Crystal record: Hg3SnSeTe3 (P4/mmm)

This crystal was built from Pb3SnSeTe3 (P4/mmm; itself made from Pb3SnTe4 by substitution) by replacing Pb by Hg.

Method
r2SCAN: meta-GGA DFT (our DFT code), gave the structure
HSE06: hybrid DFT (our DFT code), relaxed for itself
PBEsol: plane-wave DFT (our DFT code), relaxed for itself
PET-OMAD-S: machine-learned potential, relaxed for itself

Computing times, on virtual CPUs of a shared AMD EPYC server
Method | k-points | One run
r2SCAN (our DFT code) | 8×8×3 | 53 s on 1 CPU
r2SCAN (VASP) | 8×8×3 | not given
PBEsol (our DFT code) | 8×8×3 | 33 s on 1 CPU
SCAN (VASP) | 8×8×3 | not given
OFR2 (VASP) | 8×8×3 | not given
HSEsol (our DFT code) | 8×8×3 | 37 s on 8 CPUs
HSE06 (our DFT code) | 8×8×3 | 37 s on 8 CPUs
PET-OMAD-S | n/a | under 1 s on 1 CPU
One run is the wall time to compute the 8-atom cell from scratch, at fixed geometry with those k-points, plus any analysis of its bands, orbitals and charges, which differs between methods.

A machine-learned potential finds that this structure, once disturbed, distorts and gains at least 39 meV per atom. HSE06 tends to make a metal's bands too wide and its moments too large, so a GGA is often nearer to measurement. The density of states is a broadened average over interpolated bands, and can be 20% or more from the value at the Fermi level itself.

Structure
The crystal is tetragonal, P4/mmm (No. 123), with a = 4.323 Å, c = 12.023 Å. Its sites are Se 1d (1/2, 1/2, 1/2); Sn 1a (0, 0, 0); Te 2g (0, 0, 0.2570), 1c (1/2, 1/2, 0); Hg 2h (1/2, 1/2, 0.2649), 1b (0, 0, 1/2).

Properties
Property | r2SCAN | HSE06 | PBEsol | PET-OMAD-S
Formation energy (eV/atom) | −0.112 | −0.117 | −0.115 | −0.119
Volume per atom (Å³) | 28.08 | 27.84 | 26.97 | 26.88
Bulk modulus (GPa) | n/a | n/a | 56 | 54
Density of states at E_F (states/eV per atom) | 0.39 | 0.29 | 0.42 | n/a
Shear modulus (GPa) | n/a | n/a | 21 | 18
Debye temperature from elasticity (K) | n/a | n/a | 171 | 158
Highest phonon at Γ (cm⁻¹) | 139 | 137 | 142 | 143

It has no band gap in r2SCAN. It has none in HSEsol or HSE06 either.

Stability
At 0 K, r2SCAN finds it unstable, with imaginary vibration at the zone centre (down to 26i cm⁻¹), though local-orbital LDA in the program CP2K finds no imaginary vibration at the zone centre.